Relaxed structures: Ca2Ag4Zn3Al

In Ca2Ag4Zn3Al, one Zn atom in 9 (8-fold site) was replaced by Li, Ga or Cd. All runs used one cell of 30 atoms, in which the atoms and the lattice relaxed.

Ca2Ag4Zn3Al (C222), relaxed in r2SCAN:
{"group": "C222", "cell": {"a": 5.911, "b": 5.937, "c": 11.528}, "sites": [["Ag", "2a", 0, 0, 0], ["Ag", "2b", 0, 0.5, 0], ["Ag", "4k", 0.25, 0.25, 0.64], ["Al", "2d", 0, 0, 0.5], ["Ca", "4k", 0.25, 0.25, 0.2534], ["Zn", "2c", 0, 0.5, 0.5], ["Zn", "4k", 0.25, 0.25, 0.8619]]}

Ca2Ag4Zn3Al (C222), relaxed in PBEsol:
{"group": "C222", "cell": {"a": 5.838, "b": 5.864, "c": 11.51}, "sites": [["Ag", "2a", 0, 0, 0], ["Ag", "2b", 0, 0.5, 0], ["Ag", "4k", 0.25, 0.25, 0.6408], ["Al", "2d", 0, 0, 0.5], ["Ca", "4k", 0.25, 0.25, 0.2514], ["Zn", "2c", 0, 0.5, 0.5], ["Zn", "4k", 0.25, 0.25, 0.8614]]}

Ca2Ag4Zn3Al (C222), relaxed in HSE06:
{"group": "C222", "cell": {"a": 5.979, "b": 6.007, "c": 11.667}, "sites": [["Ag", "2a", 0, 0, 0], ["Ag", "2b", 0, 0.5, 0], ["Ag", "4k", 0.25, 0.25, 0.6398], ["Al", "2d", 0, 0, 0.5], ["Ca", "4k", 0.25, 0.25, 0.2562], ["Zn", "2c", 0, 0.5, 0.5], ["Zn", "4k", 0.25, 0.25, 0.8614]]}

Li substituting for Zn (8-fold site) in Ca2Ag4Zn3Al (C222), 1 in 9, relaxed in r2SCAN:
{"group": "C222", "cell": {"a": 5.912, "b": 17.841, "c": 11.544}, "sites": [["Ag", "2a", 0, 0, 0], ["Ag", "2b", 0, 0.5, 0], ["Ag", "4g", 0, 0.1648, 0], ["Ag", "4g", 0, 0.3346, 0], ["Ag", "4k", 0.25, 0.25, 0.3551], ["Ag", "8l", 0.2484, 0.0856, 0.6379], ["Al", "2d", 0, 0, 0.5], ["Al", "4h", 0, 0.3297, 0.5], ["Ca", "4k", 0.25, 0.25, 0.7524], ["Ca", "8l", 0.2488, 0.0834, 0.2515], ["Li", "2c", 0, 0.5, 0.5], ["Zn", "4h", 0, 0.1698, 0.5], ["Zn", "4k", 0.25, 0.25, 0.1342], ["Zn", "8l", 0.2487, 0.4178, 0.8603]]}

Li substituting for Zn (8-fold site) in Ca2Ag4Zn3Al (C222), 1 in 9, relaxed in PBEsol:
{"group": "C222", "cell": {"a": 5.845, "b": 17.591, "c": 11.528}, "sites": [["Ag", "2a", 0, 0, 0], ["Ag", "2b", 0, 0.5, 0], ["Ag", "4g", 0, 0.1653, 0], ["Ag", "4g", 0, 0.3342, 0], ["Ag", "4k", 0.25, 0.25, 0.3556], ["Ag", "8l", 0.2492, 0.0851, 0.6393], ["Al", "2d", 0, 0, 0.5], ["Al", "4h", 0, 0.3304, 0.5], ["Ca", "4k", 0.25, 0.25, 0.753], ["Ca", "8l", 0.2488, 0.0834, 0.2496], ["Li", "2c", 0, 0.5, 0.5], ["Zn", "4h", 0, 0.169, 0.5], ["Zn", "4k", 0.25, 0.25, 0.1359], ["Zn", "8l", 0.2488, 0.4175, 0.8602]]}

Li substituting for Zn (8-fold site) in Ca2Ag4Zn3Al (C222), 1 in 9, relaxed in HSE06:
{"group": "C222", "cell": {"a": 5.965, "b": 18.044, "c": 11.701}, "sites": [["Ag", "2a", 0, 0, 0], ["Ag", "2b", 0, 0.5, 0], ["Ag", "4g", 0, 0.1645, 0], ["Ag", "4g", 0, 0.3348, 0], ["Ag", "4k", 0.25, 0.25, 0.3549], ["Ag", "8l", 0.2499, 0.4148, 0.6373], ["Al", "2d", 0, 0, 0.5], ["Al", "4h", 0, 0.3295, 0.5], ["Ca", "4k", 0.25, 0.25, 0.7499], ["Ca", "8l", 0.2478, 0.0835, 0.2541], ["Li", "2c", 0, 0.5, 0.5], ["Zn", "4h", 0, 0.17, 0.5], ["Zn", "4k", 0.25, 0.25, 0.1345], ["Zn", "8l", 0.2484, 0.4179, 0.8595]]}

Ga substituting for Zn (8-fold site) in Ca2Ag4Zn3Al (C222), 1 in 9, relaxed in r2SCAN:
{"group": "C222", "cell": {"a": 5.918, "b": 17.828, "c": 11.513}, "sites": [["Ag", "2a", 0, 0, 0], ["Ag", "2b", 0, 0.5, 0], ["Ag", "4g", 0, 0.167, 0], ["Ag", "4g", 0, "1/3", 0], ["Ag", "4k", 0.25, 0.25, 0.3602], ["Ag", "8l", 0.2495, 0.0836, 0.64], ["Al", "2d", 0, 0, 0.5], ["Al", "4h", 0, 0.3325, 0.5], ["Ca", "4k", 0.25, 0.25, 0.7455], ["Ca", "8l", 0.2494, 0.4167, 0.2536], ["Ga", "2c", 0, 0.5, 0.5], ["Zn", "4h", 0, 0.1667, 0.5], ["Zn", "4k", 0.25, 0.25, 0.1381], ["Zn", "8l", 0.2491, 0.0836, 0.8623]]}

Ga substituting for Zn (8-fold site) in Ca2Ag4Zn3Al (C222), 1 in 9, relaxed in PBEsol:
{"group": "C222", "cell": {"a": 5.854, "b": 17.62, "c": 11.476}, "sites": [["Ag", "2a", 0, 0, 0], ["Ag", "2b", 0, 0.5, 0], ["Ag", "4g", 0, 0.1668, 0], ["Ag", "4g", 0, 0.3335, 0], ["Ag", "4k", 0.25, 0.25, 0.3589], ["Ag", "8l", 0.2499, 0.4163, 0.6403], ["Al", "2d", 0, 0, 0.5], ["Al", "4h", 0, 0.3319, 0.5], ["Ca", "4k", 0.25, 0.25, 0.7476], ["Ca", "8l", 0.2498, 0.4166, 0.252], ["Ga", "2c", 0, 0.5, 0.5], ["Zn", "4h", 0, 0.1669, 0.5], ["Zn", "4k", 0.25, 0.25, 0.1382], ["Zn", "8l", 0.2494, 0.0835, 0.8615]]}

Ga substituting for Zn (8-fold site) in Ca2Ag4Zn3Al (C222), 1 in 9, relaxed in HSE06:
{"group": "C222", "cell": {"a": 5.976, "b": 18.026, "c": 11.666}, "sites": [["Ag", "2a", 0, 0, 0], ["Ag", "2b", 0, 0.5, 0], ["Ag", "4g", 0, 0.1672, 0], ["Ag", "4g", 0, 0.3333, 0], ["Ag", "4k", 0.25, 0.25, 0.3605], ["Ag", "8l", 0.2493, 0.4168, 0.6399], ["Al", "2d", 0, 0, 0.5], ["Al", "4h", 0, 0.3326, 0.5], ["Ca", "4k", 0.25, 0.25, 0.7425], ["Ca", "8l", 0.2494, 0.4167, 0.2562], ["Ga", "2c", 0, 0.5, 0.5], ["Zn", "4h", 0, 0.1663, 0.5], ["Zn", "4k", 0.25, 0.25, 0.1388], ["Zn", "8l", 0.249, 0.0837, 0.8619]]}

Cd substituting for Zn (8-fold site) in Ca2Ag4Zn3Al (C222), 1 in 9, relaxed in r2SCAN:
{"group": "C222", "cell": {"a": 5.935, "b": 17.923, "c": 11.56}, "sites": [["Ag", "2a", 0, 0, 0], ["Ag", "2b", 0, 0.5, 0], ["Ag", "4g", 0, 0.1665, 0], ["Ag", "4g", 0, 0.3336, 0], ["Ag", "4k", 0.25, 0.25, 0.3569], ["Ag", "8l", 0.2379, 0.0878, 0.643], ["Al", "2d", 0, 0, 0.5], ["Al", "4h", 0, 0.3308, 0.5], ["Ca", "4k", 0.25, 0.25, 0.7505], ["Ca", "8l", 0.2467, 0.4167, 0.2511], ["Cd", "2c", 0, 0.5, 0.5], ["Zn", "4h", 0, 0.1695, 0.5], ["Zn", "4k", 0.25, 0.25, 0.1359], ["Zn", "8l", 0.2492, 0.083, 0.8634]]}

Cd substituting for Zn (8-fold site) in Ca2Ag4Zn3Al (C222), 1 in 9, relaxed in PBEsol:
{"group": "C222", "cell": {"a": 5.86, "b": 17.696, "c": 11.542}, "sites": [["Ag", "2a", 0, 0, 0], ["Ag", "2b", 0, 0.5, 0], ["Ag", "4g", 0, 0.1666, 0], ["Ag", "4g", 0, 0.3336, 0], ["Ag", "4k", 0.25, 0.25, 0.3565], ["Ag", "8l", 0.2376, 0.0877, 0.6439], ["Al", "2d", 0, 0, 0.5], ["Al", "4h", 0, 0.3312, 0.5], ["Ca", "4k", 0.25, 0.25, 0.7524], ["Ca", "8l", 0.2459, 0.4169, 0.2494], ["Cd", "2c", 0, 0.5, 0.5], ["Zn", "4h", 0, 0.1694, 0.5], ["Zn", "4k", 0.25, 0.25, 0.1368], ["Zn", "8l", 0.2489, 0.0831, 0.863]]}

Cd substituting for Zn (8-fold site) in Ca2Ag4Zn3Al (C222), 1 in 9, relaxed in HSE06:
{"group": "C222", "cell": {"a": 5.999, "b": 18.119, "c": 11.708}, "sites": [["Ag", "2a", 0, 0, 0], ["Ag", "2b", 0, 0.5, 0], ["Ag", "4g", 0, 0.1667, 0], ["Ag", "4g", 0, 0.3335, 0], ["Ag", "4k", 0.25, 0.25, 0.3578], ["Ag", "8l", 0.2384, 0.0872, 0.643], ["Al", "2d", 0, 0, 0.5], ["Al", "4h", 0, 0.3315, 0.5], ["Ca", "4k", 0.25, 0.25, 0.7471], ["Ca", "8l", 0.2465, 0.4167, 0.2539], ["Cd", "2c", 0, 0.5, 0.5], ["Zn", "4h", 0, 0.1691, 0.5], ["Zn", "4k", 0.25, 0.25, 0.1369], ["Zn", "8l", 0.2491, 0.0832, 0.8631]]}
